Relaxed structures: FeTaO4

In FeTaO4, a fraction x of the Fe atoms was replaced by Mn. Every composition used one cell of 12 atoms with 2 of these sites, and the atoms and the lattice relaxed.

FeTaO4 (C2/m), spin-polarized, relaxed in PBE (VASP):
{"group": "C2/m", "cell": {"a": 12.725, "b": 3.875, "c": 6.727, "beta": 107.21}, "sites": [["Fe", "4i", 0.1922, 0, 0.8006], ["O", "4i", 0.0544, 0, 0.8692], ["O", "4i", 0.1303, 0.5, 0.2022], ["O", "4i", 0.1367, 0, 0.5092], ["O", "4i", 0.2464, 0.5, 0.8502], ["Ta", "4i", 0.105, 0, 0.2216]]}

MnFeTa2O8 (Cm), spin-polarized, relaxed in PBEsol (SIESTA):
{"group": "Cm", "cell": {"a": 12.452, "b": 3.862, "c": 6.561, "beta": 107.55}, "sites": [["Fe", "2a", 0.197, 0, 0.8057], ["Mn", "2a", 0.2992, 0.5, 0.1863], ["O", "2a", 0.0532, 0, 0.8681], ["O", "2a", 0.1355, 0, 0.508], ["O", "2a", 0.1374, 0.5, 0.1958], ["O", "2a", 0.2467, 0.5, 0.871], ["O", "2a", 0.2626, 0, 0.1606], ["O", "2a", 0.3564, 0.5, 0.48], ["O", "2a", 0.3696, 0, 0.7978], ["O", "2a", 0.4438, 0.5, 0.1334], ["Ta", "2a", 0.1046, 0, 0.2195], ["Ta", "2a", 0.394, 0.5, 0.7739]]}

MnTaO4 (C2/m), spin-polarized, relaxed in PBEsol (SIESTA):
{"group": "C2/m", "cell": {"a": 12.669, "b": 3.848, "c": 6.545, "beta": 108.64}, "sites": [["Mn", "4i", 0.1999, 0, 0.8132], ["O", "4i", 0.0534, 0, 0.8673], ["O", "4i", 0.1333, 0.5, 0.1987], ["O", "4i", 0.141, 0, 0.5161], ["O", "4i", 0.2418, 0.5, 0.8591], ["Ta", "4i", 0.104, 0, 0.2216]]}
